Relaxed structures: LaAuS2

In LaAuS2, every S atom was replaced by Se or Te. Each began in the structure of LaAuS2, and the atoms and the lattice relaxed within its symmetry.

LaAuS2 (Pnnm), relaxed in BEEF-vdW (VASP):
{"group": "Pnnm", "cell": {"a": 6.349, "b": 7.412, "c": 4.474}, "sites": [["Au", "2c", 0, 0.5, 0], ["La", "2a", 0, 0, 0], ["S", "4g", 0.2039, 0.8111, 0.5]]}

LaAuSe2 (Pnnm), relaxed in BEEF-vdW (VASP):
{"group": "Pnnm", "cell": {"a": 6.609, "b": 7.7, "c": 4.65}, "sites": [["Au", "2c", 0, 0.5, 0], ["La", "2a", 0, 0, 0], ["Se", "4g", 0.1998, 0.8058, 0.5]]}

LaAuTe2 (Pnnm), unstable to distortion according to a learned potential, relaxed in BEEF-vdW (VASP):
{"group": "Pnnm", "cell": {"a": 7.134, "b": 8.206, "c": 4.915}, "sites": [["Au", "2c", 0, 0.5, 0], ["La", "2a", 0, 0, 0], ["Te", "4g", 0.2033, 0.8042, 0.5]]}

LaAuSe2 (Pnnm), held on the lattice of LaAuS2, relaxed in BEEF-vdW (VASP):
{"group": "Pnnm", "cell": {"a": 6.349, "b": 7.411, "c": 4.475}, "sites": [["Au", "2c", 0, 0.5, 0], ["La", "2a", 0, 0, 0], ["Se", "4g", 0.1891, 0.795, 0.5]]}
